Crystal record: Zr4NiGaN2 (P-6m2)

Zr4NiGaN2 was modelled from Ti4NiGaN2 (P-6m2) by replacing Ti by Zr.

r2SCAN: meta-GGA DFT (VASP), gave the structure
PBEsol: plane-wave DFT (VASP), relaxed for itself
PET-OMat-S: machine-learned potential, relaxed for itself
BEEF-vdW: plane-wave DFT (VASP), relaxed for itself

Computing times, on virtual CPUs of a shared AMD EPYC server
Method | k-points | One run
r2SCAN (VASP) | 13×13×3 | not given
PBEsol (VASP) | 13×13×3 | not given
BEEF-vdW (VASP) | 13×13×3 | not given
rSCAN (VASP) | 13×13×3 | not given
PET-OMat-S | n/a | under 1 s on 1 CPU
PBEsol+DMFT (w2dynamics) | 16×16×4 | 8.3 min on 8 CPUs
One run is the wall time to compute the 8-atom cell from scratch, at fixed geometry with those k-points, plus any analysis of its bands, orbitals and charges, which differs between methods. DMFT's k-points and times are for primitive cells, which can have fewer atoms, and one run covers its bands and all the iterations of its loop.

The properties listed below are for a state with no moment on Ni. BEEF-vdW is a GGA with nonlocal correlation for dispersion forces, fitted with surface chemistry in mind. The density of states is a broadened average over interpolated bands, and can be 20% or more from the value at the Fermi level itself.

The crystal is hexagonal (P-6m2). Its primitive cell in extended XYZ format, in Å:
8
Lattice="2.8246 0 -1.6308 -2.8246 0 -1.6308 0 13.4327 0" pbc="T T T"
N 0.942 3.226 -1.631
N 0.942 10.207 -1.631
Zr 0 4.495 0
Zr 0 8.937 0
Zr -0.942 1.906 -1.631
Zr -0.942 11.526 -1.631
Ni 0 0 0
Ga -0.942 6.716 -1.631

Property | Method and value
Formation energy (eV/atom) | r2SCAN gives −1.145, PBEsol gives −1.147, PET-OMat-S gives −1.081, BEEF-vdW gives −0.997
Volume per atom (Å³) | r2SCAN gives 15.47, PBEsol gives 15.12, PET-OMat-S gives 15.56, BEEF-vdW gives 15.72
Bulk modulus (GPa) | PET-OMat-S gives 146
Density of states at E_F (states/eV per atom) | r2SCAN gives 0.69, PBEsol gives 0.68, BEEF-vdW gives 0.71

It has no band gap in r2SCAN, and the states at the Fermi level are mainly Zr d. Dynamical mean-field theory (PBEsol+DMFT in w2dynamics; U = 8.9 eV and J = 0.93 eV on Ni d; a static U of 6 eV on N p) describes the paramagnet at 600 K. Such results depend on U and J, and some true Mott insulators stay metals. The paramagnet is a Fermi liquid. It has a mass enhancement of 1.0 and no large unscreened d moment.

At 0 K, PET-OMat-S finds no imaginary vibration in a supercell of 32 atoms.